Relaxed structures: BaAg2AlSe4

Films of BaAg2AlSe4 were cut with (001), (010) or (100) faces. Each has the bulk's composition, and bare surfaces. Indices refer to the conventional cell of the ordered crystal (I222). The in-plane lattice was held at the bulk's, and all atoms relaxed.

BaAg2AlSe4 (I222), relaxed in r2SCAN:
{"group": "I222", "cell": {"a": 7.047, "b": 7.217, "c": 8.171}, "sites": [["Ag", "4i", 0, 0, 0.3075], ["Al", "2d", 0, 0.5, 0], ["Ba", "2b", 0, 0.5, 0.5], ["Se", "8k", 0.1962, 0.3032, 0.1635]]}

BaAg2AlSe4 (I222), relaxed in PBEsol:
{"group": "I222", "cell": {"a": 6.964, "b": 7.114, "c": 8.026}, "sites": [["Ag", "4i", 0, 0, 0.3107], ["Al", "2d", 0, 0.5, 0], ["Ba", "2b", 0, 0.5, 0.5], ["Se", "8k", 0.1978, 0.2991, 0.1667]]}

The (001) surface of BaAg2AlSe4 (I222), 12.0 Å film, relaxed in r2SCAN:
24
Lattice="7.0462 0 0 0 7.2163 0 0 0 24.0647" pbc="T T F"
Se 5.008 1.393 6.626
Se 2.038 5.823 6.626
Ag 0 0 6.766
Al 3.523 0 7.833
Ba 0 3.608 7.971
Se 2.175 1.427 9.287
Se 4.871 5.79 9.287
Ag 0 0 9.613
Ag 3.523 3.608 10.096
Se 5.672 2.195 10.671
Se 1.374 5.021 10.671
Ba 3.523 0 12.032
Al 0 3.608 12.032
Se 1.374 2.195 13.393
Se 5.672 5.021 13.393
Ag 3.523 3.608 13.968
Ag 0 0 14.452
Se 4.871 1.427 14.778
Se 2.175 5.79 14.778
Ba 0 3.608 16.094
Al 3.523 0 16.231
Ag 0 0 17.299
Se 2.038 1.393 17.438
Se 5.008 5.823 17.438

The (001) surface of BaAg2AlSe4 (I222), 12.0 Å film, relaxed in PBEsol:
24
Lattice="6.9636 0 0 0 7.114 0 0 0 24.0647" pbc="T T F"
Se 4.959 1.391 6.681
Se 2.004 5.723 6.681
Ag 0 0 6.852
Al 3.482 0 7.901
Ba 0 3.557 8.028
Se 2.136 1.427 9.362
Se 4.828 5.687 9.362
Ag 0 0 9.665
Ag 3.482 3.557 10.166
Se 5.595 2.141 10.665
Se 1.369 4.973 10.665
Ba 3.482 0 12.032
Al 0 3.557 12.032
Se 1.369 2.141 13.4
Se 5.595 4.973 13.4
Ag 3.482 3.557 13.898
Ag 0 0 14.4
Se 4.828 1.427 14.703
Se 2.136 5.687 14.703
Ba 0 3.557 16.037
Al 3.482 0 16.164
Ag 0 0 17.213
Se 2.004 1.391 17.384
Se 4.959 5.723 17.384

The (010) surface of BaAg2AlSe4 (I222), 10.7 Å film, relaxed in r2SCAN:
24
Lattice="8.1721 0 0 0 7.0462 0 0 0 22.9725" pbc="T T F"
Se 1.396 1.383 6.466
Se 6.776 5.663 6.466
Al 0 0 7.79
Ba 4.086 0 7.857
Ag 1.395 3.359 8.024
Ag 6.777 3.687 8.024
Se 6.814 1.423 9.225
Se 1.358 5.623 9.225
Se 2.78 2.117 10.071
Se 5.392 4.929 10.071
Ag 2.526 0 11.486
Ag 5.646 0 11.486
Ba 0 3.523 11.486
Al 4.086 3.523 11.486
Se 5.392 2.117 12.901
Se 2.78 4.929 12.901
Se 1.358 1.423 13.748
Se 6.814 5.623 13.748
Ag 6.777 3.359 14.948
Ag 1.395 3.687 14.948
Ba 4.086 0 15.116
Al 0 0 15.182
Se 6.776 1.383 16.507
Se 1.396 5.663 16.507

The (010) surface of BaAg2AlSe4 (I222), 10.7 Å film, relaxed in PBEsol:
24
Lattice="8.0258 0 0 0 6.9636 0 0 0 22.9725" pbc="T T F"
Se 1.375 1.388 6.505
Se 6.651 5.576 6.505
Al 0 0 7.848
Ba 4.013 0 7.895
Ag 1.377 3.319 8.079
Ag 6.649 3.644 8.079
Se 6.658 1.414 9.288
Se 1.368 5.55 9.288
Se 2.713 2.078 10.063
Se 5.312 4.886 10.063
Ag 2.507 0 11.486
Ag 5.519 0 11.486
Ba 0 3.482 11.486
Al 4.013 3.482 11.486
Se 5.312 2.078 12.909
Se 2.713 4.886 12.909
Se 1.368 1.414 13.684
Se 6.658 5.55 13.684
Ag 6.649 3.319 14.894
Ag 1.377 3.644 14.894
Al 0 0 15.124
Ba 4.013 0 15.078
Se 6.651 1.388 16.467
Se 1.375 5.576 16.467
